Computed properties of BaSr2Lu2O6 (I4/mmm)

BaSr2Lu2O6 was built from BaSr2Sc2O6 (I4/mmm) by replacing Sc by Lu.

The geometry is from HSE06 (our DFT code, 420 eV cutoff) under symmetry constraints. Single-point runs followed with the hybrid CAM-B3LYP+SOC (our DFT code). Values from r2SCAN (our DFT code) and the machine-learned potential MACE-MPA-0+D3(BJ) follow a separate relaxation.

Computing times, on virtual CPUs of a shared AMD EPYC server
Method | k-points | One run
HSE06 (our DFT code) | 6×6×6 | 62 s on 6 CPUs
r2SCAN (our DFT code) | 6×6×6 | 61 s on 1 CPU
r2SCAN+D3(BJ)-ATM (our DFT code) | 6×6×6 | 40 s on 1 CPU
SCAN+rVV10 (VASP) | 6×6×6 | not given
CAM-B3LYP+SOC (our DFT code) | 3×3×3 | 2.8 min on 4 CPUs
MACE-MPA-0+D3(BJ) | n/a | under 1 s on 1 CPU
One run is the wall time to compute the 11-atom cell from scratch, at fixed geometry with those k-points, plus any analysis of its bands, orbitals and charges, which differs between methods.

A machine-learned potential finds that this structure, once disturbed, distorts and gains at least 18 meV per atom. CAM-B3LYP is a long-range-corrected hybrid that was made for molecules, and leaves out a solid's screening. CAM-B3LYP typically makes a semiconductor's gap 2.5 eV too wide.

The crystal is tetragonal, I4/mmm (No. 139), with a = 4.271 Å, c = 20.741 Å. Its sites are O 4e (0, 0, 0.2958), 8g (0, 1/2, 0.0869); Lu 4e (0, 0, 0.3941); Sr 4e (0, 0, 0.1833); Ba 2a (0, 0, 0). Ba has 8 O at 2.79 Å; Lu has 5 O at 2.04 to 2.17 Å.

At 0 K, PBEsol in our DFT code finds it unstable, with imaginary vibration at the zone centre (down to 70i cm⁻¹).

Property | Method and value
Band gap (eV) | HSE06 gives 3.90, r2SCAN gives 2.66, CAM-B3LYP+SOC gives 6.97
Formation energy (eV/atom) | HSE06 gives −3.044, r2SCAN gives −3.251, MACE-MPA-0+D3(BJ) gives −3.265
Volume per atom (Å³) | HSE06 gives 17.19, r2SCAN gives 17.12, MACE-MPA-0+D3(BJ) gives 17.13
Harmonic-mean electron mass (m_e) | HSE06 gives 1.104, r2SCAN gives 1.117
Harmonic-mean hole mass (m_e) | HSE06 gives 1.49, r2SCAN gives 1.74
Highest TO phonon at Γ (cm⁻¹) | MACE-MPA-0+D3(BJ) gives 621